GdNiSn4Ge2 (R-3m)

This crystal was derived from GdNiAl4Ge2 (R-3m) by replacing Al by Sn.

How was it computed?
The geometry is from PBEsol (VASP, 500 eV cutoff) under symmetry constraints. Single-point runs followed with r2SCAN (VASP). Values from the machine-learned potential MACE-MPA-0 follow a separate relaxation.

Computing times, on virtual CPUs of a shared Intel Xeon server
Method | k-points | One run
PBEsol (VASP) | 11×11×11 | not given
r2SCAN (VASP) | 11×11×11 | not given
MACE-MPA-0 | n/a | under 1 s on 1 CPU
PBEsol+DMFT (w2dynamics) | 8×8×8 | 12 min on 8 CPUs
One run is the wall time to compute the 8-atom cell from scratch, at fixed geometry with those k-points, plus any analysis of its bands, orbitals and charges, which differs between methods. DMFT's k-points and times are for primitive cells, which can have fewer atoms, and one run covers its bands and all the iterations of its loop.

PBEsol: Without U the 4f levels lie too near the Fermi level. r2SCAN: Without U the 4f levels lie too near the Fermi level. The density of states is a broadened average over interpolated bands, and can be 20% or more from the value at the Fermi level itself. The spins were started parallel, and another order may lie lower.

Where are the atoms?
The crystal is trigonal (R-3m). Its primitive cell in POSCAR format:
GdNiSn4Ge2
1.0
2.3018 3.9869 0
-2.3018 3.9869 0
0 -2.6579 10.0268
Sn Ni Ge Gd
4 1 2 1
Direct
0.1904 0.1904 0.5712
0.8096 0.8096 0.4288
0.4133 0.4133 0.24
0.5867 0.5867 0.76
0.5 0.5 0.5
0.2844 0.2844 0.8533
0.7156 0.7156 0.1467
0 0 0

What does the calculation predict?
Property | Method and value
Formation energy (eV/atom) | PBEsol gives −0.252, MACE-MPA-0 gives −0.185
Spin moment per atom (μB) | PBEsol gives 0.87, r2SCAN gives 0.89
Volume per atom (Å³) | PBEsol gives 23.00, MACE-MPA-0 gives 24.01
Density of states at E_F (states/eV per atom) | PBEsol gives 0.47, r2SCAN gives 0.31

It has no band gap in PBEsol. Dynamical mean-field theory (PBEsol+DMFT in w2dynamics; U = 8.5 eV and J = 0.93 eV on Ni d; no 4f states) describes the paramagnet at 600 K. Such results depend on U and J. The paramagnet is a Fermi liquid. It has a mass enhancement of 1.0 and no large unscreened d moment.

What is known of its stability?
At 0 K, MACE-MPA-0 finds almost no stiffness against one strain.